Tetragonal La4SnPb3O4 from first principles

La4SnPb3O4 was derived from LaSnO (P4/nmm) by replacing 75% of the Sn by Pb in an ordered pattern.

r2SCAN: meta-GGA DFT (our DFT code), gave the structure
HISS: hybrid DFT (our DFT code), relaxed for itself
PBEsol: plane-wave DFT (our DFT code), relaxed for itself
SevenNet-0: machine-learned potential, relaxed for itself

Computing times, on virtual CPUs of a shared AMD EPYC server
Method | k-points | One run
r2SCAN (our DFT code) | 5×5×5 | 79 s on 1 CPU
PBEsol (our DFT code) | 5×5×5 | 45 s on 1 CPU
TM (VASP) | 5×5×5 | not given
HISS (our DFT code) | 5×5×5 | 96 s on 6 CPUs
SevenNet-0 | n/a | under 1 s on 1 CPU
One run is the wall time to compute the 12-atom cell from scratch, at fixed geometry with those k-points, plus any analysis of its bands, orbitals and charges, which differs between methods.

r2SCAN: This metal's shear constants change too much with the k-mesh or smearing to give. HISS tends to make a metal's bands too wide and its moments too large, so a GGA is often nearer to measurement. HISS is a doubly range-separated hybrid on PBE, with exact exchange only at middle range. The density of states is a broadened average over interpolated bands, and can be 20% or more from the value at the Fermi level itself.

Method | Formation energy (eV/atom) | Volume per atom (Å³) | Bulk modulus (GPa) | Density of states within 0.4 eV of E_F (states/eV per atom)
r2SCAN | −2.358 | 24.07 | 62 | 0.24
HISS | n/a | 23.87 | n/a | 0.19
PBEsol | −2.192 | 23.30 | 63 | 0.27
SevenNet-0 | −2.182 | 24.87 | 51 | n/a

It has no band gap in r2SCAN. It has none in HISS either. With 7×7×7 k-points in place of 5×5×5, r2SCAN gives a density of states within 0.4 eV of E_F of 0.26 states/eV per atom.

At 0 K, PBEsol finds no imaginary vibration at the zone centre.

The crystal is tetragonal (I4mm). Its primitive cell in extended XYZ format, in Å:
12
Lattice="-4.1434 4.1434 0 -4.1434 -4.1434 0 4.1434 0 8.4116" pbc="T T T"
O 0 -4.142 8.409
O 0 -0.002 8.409
O 2.07 -2.072 8.409
O -2.07 -2.072 8.409
Pb 2.072 0 4.849
Pb -2.072 0 4.849
Pb -4.143 -2.072 3.54
Sn -4.143 2.072 3.575
La -6.215 0 1.186
La -2.072 0 1.186
La 0 2.072 7.24
La 0 -2.072 7.232